Crystal record: Ge7SiC8 (P3m1)

The starting structure is that of Ge (P6_3/mmc), with 1/2 of the Ge replaced by C and 1/16 of the Ge replaced by Si in one ordered arrangement.

We optimised the atoms and lattice with plane-wave rev-vdW-DF2 in Quantum ESPRESSO, keeping the symmetry.

Computing times, on virtual CPUs of a shared server
Method | k-points | One run
rev-vdW-DF2 (Quantum ESPRESSO) | 12×12×1 | 2 min on 8 CPUs
One run is the wall time to compute the 16-atom cell from scratch, at fixed geometry with those k-points, plus any analysis of its bands, orbitals and charges, which differs between methods.

The density of states is a broadened average over interpolated bands, and can be 20% or more from the value at the Fermi level itself. The formation energy's elemental references include diamond-cubic C. The k-mesh alone can make changes of about 3% in the density of states, so its trend here is hardly resolved.

The crystal is trigonal (P3m1). Its primitive cell in POSCAR format:
Ge7SiC8
1.0
-1.4947 2.5889 0
-1.4947 -2.5889 0
0 0 26.6938
C Si Ge
8 1 7
Direct
0 0 0.1995
0 0 0.0766
0.3333 0.6667 0.181
0.6667 0.3333 0.2943
0 0 0.7782
0 0 0.5729
0.3333 0.6667 0.6754
0.6667 0.3333 0.7962
0 0 0.271
0 0 0.498
0.6667 0.3333 0.37
0.3333 0.6667 0.1057
0 0 0.7038
0 0 0.0019
0.6667 0.3333 0.8737
0.3333 0.6667 0.6017

Property | rev-vdW-DF2
Formation energy (eV/atom) | 0.656
Volume per atom (Å³) | 12.91
Density of states within 0.4 eV of E_F (states/eV per atom) | 0.17

It has no band gap in rev-vdW-DF2, and the states at the Fermi level are mainly Ge p and C p.

In rev-vdW-DF2 it is unstable against its elements.